Computed properties of TaFe3 (Fm-3m)

TaFe3 was modelled from Ta (Im-3m) by replacing 75% of the Ta by Fe in an ordered pattern.

How was it computed?
We optimised the atoms and lattice with plane-wave PBE in VASP, keeping the symmetry. For comparison we relaxed it with the machine-learned potential PET-OMat-S.

Computing times, on virtual CPUs of a shared server
Method | k-points | One run
PBE (VASP) | 10×10×10 | 64 s on 1 CPU
r2SCAN+rVV10 (VASP) | 10×10×10 | 6.5 min on 1 CPU
PET-OMat-S | n/a | under 1 s on 1 CPU
One run is the wall time to compute the 4-atom cell from scratch, at fixed geometry with those k-points, plus any analysis of its bands, orbitals and charges, which differs between methods.

The plasma energy is the unscreened one, from the bands' slopes on the Fermi surface, which was sampled on a fine grid of its own, and not on the k-mesh. It is not the plasmon's energy, which is shifted by transitions between bands. Among metals that have been measured, Drude fits to optical data mostly come within 10% of such values for simple and noble metals. They are up to about 40% lower for transition metals and their compounds, and lower still for strongly correlated ones. Spin-orbit coupling can matter with Ta: in tests on metals with 5d elements, it lowered the plasma energy by 5% typically and 17% at most. Bulk TaFe3 was computed with parallel spins. At its relaxed geometry under PBE, the lower of two antiparallel starts ends about 130 meV per magnetic atom higher, and no other order was tried.

Where are the atoms?
The crystal is cubic (Fm-3m). Its primitive cell in extended XYZ format, in Å:
4
Lattice="0 2.9471 2.9471 2.9471 0 2.9471 2.9471 2.9471 0" pbc="T T T"
Fe 0 0 0
Fe 1.474 1.474 1.474
Fe 2.947 2.947 2.947
Ta 4.421 4.421 4.421

What is known of its stability?
At 0 K, PBE finds no imaginary vibration at the zone centre. Its PBE energy of mixing from Ta and Fe in the Im-3m structure is −115 meV/atom.

What does the calculation predict?
Method | Formation energy (eV/atom) | Spin moment per atom (μB) | Volume per atom (Å³) | Drude plasma energy (mean over directions), in eV
PBE | −0.114 | 1.26 | 12.80 | 3.79
PET-OMat-S | −0.102 | n/a | 12.91 | n/a

It has no band gap in PBE, and the states at the Fermi level are mainly Fe d.